Crystal record: Sn2Zn5S6Se (R3m)

Sn2Zn5S6Se was built from Cd2Zn5S6Se (R3m; itself made from ZnS by substitution) by replacing Cd by Sn.

How was it computed?
We optimised the atoms and lattice with plane-wave PBE in VASP, keeping the symmetry. For comparison we relaxed it with the machine-learned potential SevenNet-l3i5.

Computing times, on virtual CPUs of a shared server
Method | k-points | One run
PBE (VASP) | 7×7×7 | 3.2 min on 8 CPUs
SevenNet-l3i5 | n/a | under 1 s on 1 CPU
One run is the wall time to compute the 14-atom cell from scratch, at fixed geometry with those k-points, plus any analysis of its bands, orbitals and charges, which differs between methods.

A machine-learned potential finds that this structure, once disturbed, distorts and gains at least 49 meV per atom. The formation energy's elemental references include the S8 molecule.

Where are the atoms?
The crystal is trigonal (R3m). Its primitive cell in extended XYZ format, in Å:
14
Lattice="1.9467 3.3718 0 -1.9467 3.3718 0 0 -2.2479 25.3615" pbc="T T T"
S 0 4.496 22.848
S 0 0 19.73
S 0 2.248 15.021
S 0 4.496 11.867
S 0 2.248 3.772
S 0 4.496 0.619
Zn 0 4.496 25.323
Zn 0 0 22.201
Zn 0 4.496 14.331
Zn 0 0 11.23
Zn 0 4.496 3.084
Se 0 0 8.627
Sn 0 2.248 18.242
Sn 0 2.248 6.977

What is known of its stability?
At 0 K, SevenNet-l3i5 finds a vibration that is very soft or unstable.

What does the calculation predict?
Property | PBE | SevenNet-l3i5
Band gap (eV) | 0.22 | n/a
Formation energy (eV/atom) | −0.585 | −0.608
Volume per atom (Å³) | 23.78 | 23.64

Local-orbital LDA in the program CP2K disagrees on the volume per atom, giving 21.87 Å³. mBJ in the program VASP has no result, as it failed a test of convergence.